Relaxed structures: CaSi2

Biaxial strain was applied to CaSi2 in the (11-20) plane. Positive strain is tensile. The atoms and the rest of the lattice relaxed, so that the only stress is the imposed one.

CaSi2 (P-3m1), relaxed in LDA (GPAW):
{"group": "P-3m1", "cell": {"a": 3.843, "c": 4.761}, "sites": [["Ca", "1a", 0, 0, 0], ["Si", "2d", "1/3", "2/3", 0.4128]]}

CaSi2 (P-3m1), -0.75% biaxial strain in the (11-20) plane, relaxed in PBEsol (VASP):
{"group": "C2/m", "cell": {"a": 6.652, "b": 3.886, "c": 4.796, "beta": 90.0}, "sites": [["Ca", "2a", 0, 0, 0], ["Si", "4i", 0.1671, 0.5, 0.5864]]}

CaSi2 (P-3m1), -0.75% biaxial strain in the (11-20) plane, relaxed in LDA (CP2K):
{"group": "C2/m", "cell": {"a": 6.593, "b": 3.851, "c": 4.76, "beta": 90.0}, "sites": [["Ca", "2a", 0, 0, 0], ["Si", "4i", 0.167, 0.5, 0.5873]]}

CaSi2 (P-3m1), -1.5% biaxial strain in the (11-20) plane, relaxed in PBEsol (VASP):
{"group": "C2/m", "cell": {"a": 6.602, "b": 3.908, "c": 4.76, "beta": 90.0}, "sites": [["Ca", "2a", 0, 0, 0], ["Si", "4i", 0.1676, 0.5, 0.5861]]}

CaSi2 (P-3m1), -1.5% biaxial strain in the (11-20) plane, relaxed in LDA (CP2K):
{"group": "C2/m", "cell": {"a": 6.543, "b": 3.87, "c": 4.724, "beta": 90.0}, "sites": [["Ca", "2a", 0, 0, 0], ["Si", "4i", 0.1675, 0.5, 0.5872]]}

CaSi2 (P-3m1), -2.25% biaxial strain in the (11-20) plane, relaxed in PBEsol (VASP):
{"group": "C2/m", "cell": {"a": 6.551, "b": 3.936, "c": 4.724, "beta": 90.0}, "sites": [["Ca", "2a", 0, 0, 0], ["Si", "4i", 0.1684, 0.5, 0.5852]]}

CaSi2 (P-3m1), -2.25% biaxial strain in the (11-20) plane, relaxed in LDA (GPAW):
{"group": "C2/m", "cell": {"a": 6.507, "b": 3.911, "c": 4.654, "beta": 90.0}, "sites": [["Ca", "2a", 0, 0, 0], ["Si", "4i", 0.1684, 0.5, 0.5858]]}

CaSi2 (P-3m1), -2.25% biaxial strain in the (11-20) plane, relaxed in r2SCAN (GPAW):
{"group": "C2/m", "cell": {"a": 6.579, "b": 3.943, "c": 4.829, "beta": 90.0}, "sites": [["Ca", "2a", 0, 0, 0], ["Si", "4i", 0.1681, 0.5, 0.5848]]}

CaSi2 (P-3m1), -2.25% biaxial strain in the (11-20) plane, other dimensions held, relaxed in PBEsol (VASP):
{"group": "C2/m", "cell": {"a": 6.551, "b": 3.869, "c": 4.724, "beta": 90.0}, "sites": [["Ca", "2a", 0, 0, 0], ["Si", "4i", 0.1676, 0.5, 0.5867]]}

CaSi2 (P-3m1), -2.25% biaxial strain in the (11-20) plane, other dimensions held, relaxed in LDA (CP2K):
{"group": "C2/m", "cell": {"a": 6.493, "b": 3.835, "c": 4.688, "beta": 90.0}, "sites": [["Ca", "2a", 0, 0, 0], ["Si", "4i", 0.1675, 0.5, 0.5877]]}
